Relaxed structures: MoN

In MoN, one N atom in 16 was replaced by C or As. All runs used one cell of 32 atoms, in which the atoms and the lattice relaxed.

C substituting for N in MoN (P63/mmc), 1 in 16, relaxed in r2SCAN (VASP):
{"group": "P3m1", "cell": {"a": 5.708, "c": 11.399}, "sites": [["C", "1a", 0, 0, 0.3704], ["Mo", "1b", "1/3", "2/3", 0.0007], ["Mo", "1b", "1/3", "2/3", 0.2508], ["Mo", "1b", "1/3", "2/3", 0.5002], ["Mo", "1b", "1/3", "2/3", 0.7499], ["Mo", "3d", 0.3253, 0.1627, 0.4986], ["Mo", "3d", 0.3327, 0.1664, 0], ["Mo", "3d", 0.3329, 0.1664, 0.2503], ["Mo", "3d", 0.3337, 0.1669, 0.7498], ["N", "1a", 0, 0, 0.1303], ["N", "1c", "2/3", "1/3", 0.6318], ["N", "1c", "2/3", "1/3", 0.8705], ["N", "3d", 0.0022, 0.5011, 0.1298], ["N", "3d", 0.1666, 0.3333, 0.6299], ["N", "3d", 0.1667, 0.3333, 0.8695], ["N", "3d", 0.5005, 0.001, 0.3706]]}

As substituting for N in MoN (P63/mmc), 1 in 16, relaxed in r2SCAN (VASP):
{"group": "P3m1", "cell": {"a": 5.783, "c": 11.543}, "sites": [["As", "1a", 0, 0, 0.3782], ["Mo", "1b", "1/3", "2/3", 0.2503], ["Mo", "1b", "1/3", "2/3", 0.5037], ["Mo", "1b", "1/3", "2/3", 0.7521], ["Mo", "1b", "1/3", "2/3", 0.9987], ["Mo", "3d", 0.3318, 0.1659, 0.9986], ["Mo", "3d", 0.3319, 0.1659, 0.7533], ["Mo", "3d", 0.3516, 0.1758, 0.2403], ["Mo", "3d", 0.3662, 0.1831, 0.5086], ["N", "1a", 0, 0, 0.1248], ["N", "1c", "2/3", "1/3", 0.6426], ["N", "1c", "2/3", "1/3", 0.8711], ["N", "3d", 0.0074, 0.5037, 0.123], ["N", "3d", 0.1665, 0.3329, 0.87], ["N", "3d", 0.1682, 0.3364, 0.6319], ["N", "3d", 0.5034, 0.0069, 0.3671]]}

As substituting for N in MoN (P63/mmc), 1 in 16, relaxed in PBEsol (Quantum ESPRESSO):
{"group": "P3m1", "cell": {"a": 5.739, "c": 11.442}, "sites": [["As", "1a", 0, 0, 0.3773], ["Mo", "1b", "1/3", "2/3", 0.2505], ["Mo", "1b", "1/3", "2/3", 0.5034], ["Mo", "1b", "1/3", "2/3", 0.7521], ["Mo", "1b", "1/3", "2/3", 0.9982], ["Mo", "3d", 0.3318, 0.1659, 0.7534], ["Mo", "3d", 0.332, 0.166, 0.9984], ["Mo", "3d", 0.3528, 0.1764, 0.2398], ["Mo", "3d", 0.364, 0.182, 0.5096], ["N", "1a", 0, 0, 0.1238], ["N", "1c", "2/3", "1/3", 0.6424], ["N", "1c", "2/3", "1/3", 0.872], ["N", "3d", 0.0077, 0.5038, 0.122], ["N", "3d", 0.1664, 0.3328, 0.8707], ["N", "3d", 0.1682, 0.3365, 0.6309], ["N", "3d", 0.5033, 0.0066, 0.3686]]}
